Crystal record: HoFe2Sn2 (I4/mmm)

HoFe2Sn2 was built from HoRu2Sn2 (I4/mmm; itself made from HoRu2Ge2 by substitution) by replacing Ru by Fe.

How was it computed?
We optimised the atoms and lattice with plane-wave PBEsol, keeping the symmetry. We then ran r2SCAN on the result. For comparison we relaxed it with the machine-learned potential PET-OMat-S.

Computing times, on virtual CPUs of a shared Intel Xeon (Granite Rapids) server
Method | k-points | One run
PBEsol | 9×9×9 | 83 s on 4 CPUs
r2SCAN | 9×9×9 | 3.3 min on 2 CPUs
PET-OMat-S | n/a | under 1 s on 1 CPU
One run is the wall time to compute the 5-atom cell from scratch, at fixed geometry with those k-points, plus any analysis of its bands, orbitals and charges, which differs between methods.

A machine-learned potential finds that this structure, once disturbed, distorts and gains at least 67 meV per atom. The density of states is a broadened average over interpolated bands, and can be 20% or more from the value at the Fermi level itself. PBEsol: Without U the 4f levels lie too near the Fermi level. r2SCAN: Without U the 4f levels lie too near the Fermi level. Bulk HoFe2Sn2 was computed with parallel spins. At its relaxed geometry under PBEsol, the lower of two antiparallel starts ends within 15 meV per magnetic atom, so the true order is left open.

Where are the atoms?
The crystal is tetragonal (I4/mmm). Its primitive cell in extended XYZ format, in Å:
5
Lattice="-4.0945 0 0 0 4.0945 0 2.0472 -2.0472 -5.868" pbc="T T T"
Fe 0 2.047 -2.934
Fe -2.047 0 -2.934
Sn 0 0 -4.471
Sn -2.047 2.047 -1.397
Ho 0 0 0

What does the calculation predict?
Formation energy (eV/atom): PBEsol gives −0.125, PET-OMat-S gives −0.102
Spin moment per atom (μB): PBEsol gives 1.68, r2SCAN gives 1.85
Volume per atom (Å³): PBEsol gives 19.67, PET-OMat-S gives 20.26
Density of states at E_F (states/eV per atom): PBEsol gives 1.68, r2SCAN gives 0.89

It has no band gap in PBEsol, and the states at the Fermi level are mainly Ho f and Fe d.

What is known of its stability?
At 0 K, PET-OMat-S finds it unstable, with imaginary vibration at the zone centre (down to 31i cm⁻¹).